Relaxed structures: Ba2OsGaO6

In Ba2OsGaO6, every Ga atom was replaced by Al or In. Each began in the structure of Ba2OsGaO6, and the atoms and the lattice relaxed within its symmetry.

Ba2OsGaO6 (Fm-3m), spin-polarized, not the ground state, relaxed in LAK (VASP) (doubtful):
{"group": "Fm-3m", "cell": {"a": 8.082}, "sites": [["Ba", "8c", 0.25, 0.25, 0.25], ["Ga", "4b", 0, 0, 0.5], ["O", "24e", 0, 0, 0.249], ["Os", "4a", 0, 0, 0]]}

Ba2OsAlO6 (Fm-3m), spin-polarized, not the ground state, relaxed in PBEsol (our DFT code):
{"group": "Fm-3m", "cell": {"a": 7.866}, "sites": [["Al", "4b", 0, 0, 0.5], ["Ba", "8c", 0.25, 0.25, 0.25], ["O", "24e", 0, 0, 0.252], ["Os", "4a", 0, 0, 0]]}

Ba2OsAlO6 (Fm-3m), spin-polarized, not the ground state, relaxed in LAK (VASP) (doubtful):
{"group": "Fm-3m", "cell": {"a": 7.975}, "sites": [["Al", "4b", 0, 0, 0.5], ["Ba", "8c", 0.25, 0.25, 0.25], ["O", "24e", 0, 0, 0.2537], ["Os", "4a", 0, 0, 0]]}
